Orthorhombic RbCuSe from first principles

RbCuSe was built from KAuSe (Cmcm) by replacing Au by Cu, then replacing K by Rb.

Our DFT code relaxed the cell in r2SCAN, with our DFT code's soft PAW datasets, plane waves to 500 eV, Gaussian smearing of 0.02 eV. That geometry also served for the hybrid HSE06 (our DFT code). A copy was also relaxed with PBEsol (our DFT code) and the machine-learned potential PET-MAD-S 1.6.

Computing times, on virtual CPUs of a shared AMD EPYC server
Method | k-points | One run
r2SCAN (our DFT code) | 5×5×4 | 42 s on 1 CPU
PBEsol (our DFT code) | 5×5×4 | 19 s on 1 CPU
r2SCAN+D4 (our DFT code) | 5×5×4 | 60 s on 1 CPU
TASK (VASP) | 5×5×4 | not given
DD-RSH-CAM (VASP) | 3×3×3 | not given
HSE06 (our DFT code) | 3×3×3 | 44 s on 1 CPU
PET-MAD-S 1.6 | n/a | under 1 s on 1 CPU
One run is the wall time to compute the 6-atom cell from scratch, at fixed geometry with those k-points, plus any analysis of its bands, orbitals and charges, which differs between methods. One run of DD-RSH-CAM (VASP) leaves out the run for its permittivity.

Property | Method and value
Band gap (eV) | r2SCAN gives 1.94, HSE06 gives 2.64, PBEsol gives 1.49
Formation energy (eV/atom) | r2SCAN gives −0.769, PBEsol gives −0.592, PET-MAD-S 1.6 gives −0.780
Volume per atom (Å³) | r2SCAN gives 30.66, PBEsol gives 29.71, PET-MAD-S 1.6 gives 30.83
Mean static permittivity | r2SCAN gives 6.8, PBEsol gives 7.6
Bulk modulus (GPa) | PET-MAD-S 1.6 gives 17
Harmonic-mean electron mass (m_e) | r2SCAN gives 0.413, PBEsol gives 0.375

In r2SCAN the gap is indirect; the valence edge is mainly Se p and Cu d. TASK in the program VASP disagrees on the harmonic-mean electron mass, giving 0.729 m_e. The hybrid DD-RSH-CAM in the program VASP disagrees on the band gap, giving 3.60 eV.

At 0 K, r2SCAN finds no imaginary vibration at the zone centre, though PBEsol finds almost no stiffness against one strain.

The crystal is orthorhombic (Cmcm). Its primitive cell in extended XYZ format, in Å:
6
Lattice="3.4657 -4.1975 0 3.4657 4.1975 0 0 0 6.3237" pbc="T T T"
Rb 3.466 -1.11 4.743
Rb 3.466 1.11 1.581
Se 3.466 2.584 4.743
Se 3.466 -2.584 1.581
Cu 0 0 3.162
Cu 0 0 0